Orthorhombic Fe3Ir13 from first principles

The starting structure is a calculated one from the Alexandria database (agm005533289).

Our DFT code relaxed the cell in r2SCAN, with our DFT code's soft PAW datasets, plane waves to 500 eV, Gaussian smearing of 0.1 eV. A copy was also relaxed with the hybrid HSE06 (our DFT code).

Computing times, on virtual CPUs of a shared AMD EPYC server
Method | k-points | One run
r2SCAN (our DFT code) | 4×6×6 | 2.5 min on 4 CPUs
TM (VASP) | 4×6×6 | not given
r2SCAN+rVV10 (our DFT code) | 4×6×6 | 2 min on 2 CPUs
HSE06 (our DFT code) | 4×6×6 | 2.2 min on 16 CPUs
PBEsol+DMFT (w2dynamics) | 6×6×4 | not given
One run is the wall time to compute the 16-atom cell from scratch, at fixed geometry with those k-points, plus any analysis of its bands, orbitals and charges, which differs between methods. DMFT's k-points and times are for primitive cells, which can have fewer atoms, and one run covers its bands and all the iterations of its loop.

r2SCAN tends to overstate a metal's moments. HSE06 tends to make a metal's bands too wide and its moments too large, so a GGA is often nearer to measurement. Bulk Fe3Ir13 was computed with parallel spins. At its relaxed geometry under PBEsol, the lower of two antiparallel starts ends within 15 meV per magnetic atom, so the true order is left open. That test may not hold for r2SCAN, which finds much larger moments.

The crystal is orthorhombic (Amm2). Its primitive cell in extended XYZ format, in Å:
16
Lattice="7.6238 0 0 0 3.7983 3.8477 0 -3.7983 3.8477" pbc="T T T"
Fe 0 0 0.013
Fe 1.922 0 5.743
Fe 5.702 0 5.743
Ir 0 0 3.819
Ir 3.812 0 7.695
Ir 3.812 0 3.842
Ir 1.892 0 1.9
Ir 5.732 0 1.9
Ir 0 -1.868 5.771
Ir 0 1.868 5.771
Ir 3.812 -1.892 5.757
Ir 3.812 1.892 5.757
Ir 1.898 1.914 3.827
Ir 5.725 -1.914 3.827
Ir 5.725 1.914 3.827
Ir 1.898 -1.914 3.827

Property | Method and value
Formation energy (eV/atom) | r2SCAN gives −0.043, HSE06 gives −0.101
Spin moment per atom (μB) | r2SCAN gives 0.63, HSE06 gives 0.72
Volume per atom (Å³) | r2SCAN gives 13.93, HSE06 gives 13.88
Bulk modulus (GPa) | r2SCAN gives 319

It has no band gap in r2SCAN, and the states at the Fermi level are mainly Ir d. It has none in HSE06 either. The machine-learned potential PET-OMat-S disagrees on the bulk modulus, giving 131 GPa. LDA in the program VASP disagrees on the spin moment per atom, giving 0.36 μB. Dynamical mean-field theory (PBEsol+DMFT in w2dynamics; U = 6.6 eV and J = 0.82 eV on Fe d) describes the paramagnet at 600 K. Such results depend on U and J. The paramagnet is a metal whose quasiparticles are damped, so its mass enhancement is rough. It has a mass enhancement of 2.1 and unscreened d moments of up to 1.8 μB.

A sample of this composition has been made, with a cell that fits Fm-3m (Baba et al., 2021).

At 0 K, PBEsol in our DFT code finds no imaginary vibration at the zone centre.